Monoclinic ZnInAl3 from first principles

This crystal was derived from ZnInGa3 (Cm) by replacing Ga by Al.

We optimised the atoms and lattice with plane-wave PBEsol in our DFT code, keeping the symmetry. For comparison we relaxed it with the hybrid HSE06 (our DFT code) and r2SCAN (our DFT code).

Computing times, on virtual CPUs of a shared AMD EPYC server
Method | k-points | One run
PBEsol (our DFT code) | 9×9×6 | 43 s on 1 CPU
r2SCAN (our DFT code) | 9×9×6 | 37 s on 1 CPU
OFR2 (VASP) | 9×9×6 | not given
HSE06 (our DFT code) | 7×7×5 | 74 s on 2 CPUs
One run is the wall time to compute the 5-atom cell from scratch, at fixed geometry with those k-points, plus any analysis of its bands, orbitals and charges, which differs between methods.

HSE06 tends to make a metal's bands too wide and its moments too large, so a GGA is often nearer to measurement. The density of states is a broadened average over interpolated bands, and can be 20% or more from the value at the Fermi level itself.

Property | PBEsol | HSE06 | r2SCAN
Formation energy (eV/atom) | 0.107 | 0.111 | 0.115
Volume per atom (Å³) | 19.07 | 19.65 | 19.26
Bulk modulus (GPa) | 63 | 57 | 62
Density of states at E_F (states/eV per atom) | 0.42 | 0.36 | 0.39
Shear modulus (GPa) | 16 | 13 | 8
Debye temperature from elasticity (K) | 237 | 214 | 170
Highest phonon at Γ (cm⁻¹) | 343 | 338 | 343

It has no band gap in PBEsol. It has none in HSE06 either. r2SCAN-L in the program VASP has no result, as it failed a test of convergence.

At 0 K, PBEsol finds no imaginary vibration at the zone centre. The machine-learned potential PET-OMAD-S relaxes the crystal into a higher symmetry, or very nearly so. In PBEsol it is unstable against its elements.

{"space_group": "Cm (No. 8)", "abc_angstrom": [5.709, 5.712, 6.457], "angles": [90, 115.07, 90], "sites": [["Zn", "2a", 0.9914, 0, 0.0026], ["Al", "2a", 0.2087, 0, 0.4221], ["Al", "4b", 0.106, 0.2502, 0.7244], ["In", "2a", 0.5943, 0, 0.1979]]}